Triclinic NaBH3 from first principles

The starting structure is a calculated one from the Alexandria database (agm003707792).

Structure relaxed by r2SCAN in our DFT code. Also run on that structure: the hybrid HSE06 (our DFT code). Relaxed separately: PBEsol (our DFT code) and the machine-learned potential PET-OMAD-S.

Computing times, on virtual CPUs of a shared AMD EPYC server
Method | k-points | One run
r2SCAN (our DFT code) | 7×6×5 | 42 s on 1 CPU
r2SCAN (VASP) | 7×6×5 | not given
PBEsol (our DFT code) | 7×6×5 | 25 s on 1 CPU
TM (VASP) | 7×6×5 | not given
r2SCAN+D3(BJ) (our DFT code) | 7×6×5 | 19 s on 1 CPU
HISS (our DFT code) | 4×4×3 | 35 s on 1 CPU
HSE06 (our DFT code) | 4×4×3 | 34 s on 1 CPU
HSE06 (Quantum ESPRESSO) | 4×4×3 | not given
PET-OMAD-S | n/a | under 1 s on 1 CPU
One run is the wall time to compute the 10-atom cell from scratch, at fixed geometry with those k-points, plus any analysis of its bands, orbitals and charges, which differs between methods.

The relaxed crystal lies within 0.1 Å of the higher symmetry C2/m. In a test of crystals so near a higher symmetry, about one in twenty had stopped over 1 meV per atom short of its minimum.

Property | r2SCAN | HSE06 | PBEsol | PET-OMAD-S
Band gap (eV) | 5.22 | 5.92 | 4.63 | n/a
Formation energy (eV/atom) | −0.359 | n/a | −0.307 | −0.307
Volume per atom (Å³) | 9.38 | n/a | 9.32 | 9.37
Bulk modulus (GPa) | n/a | n/a | 24 | 24
Harmonic-mean electron mass (m_e) | 0.652 | n/a | 0.660 | n/a
Harmonic-mean hole mass (m_e) | 1.41 | n/a | 1.38 | n/a
Shear modulus (GPa) | n/a | n/a | 10 | 10
Debye temperature from elasticity (K) | n/a | n/a | 435 | 430
Highest TO phonon at Γ (cm⁻¹) | n/a | n/a | 2250 | 2233

In r2SCAN the gap is indirect; the valence edge is mainly B p; the conduction edge is mainly Na s and B s.

At 0 K, PBEsol finds no imaginary vibration at the zone centre.

The crystal is triclinic, P-1 (No. 2), with a = 4.439 Å, b = 4.793 Å, c = 5.487 Å, α = 85.9°, β = 66.3°, γ = 62.4°. Its sites are H 2i (0.029, 0.281, 0.710), 2i (0.636, 0.068, 0.163), 2i (0.475, 0.282, 0.713); B 2i (0.363, 0.110, 0.662); Na 2i (0.013, 0.223, 0.254). Na has 5 H at 2.28 to 2.34 Å; B has 3 H at 1.24 Å.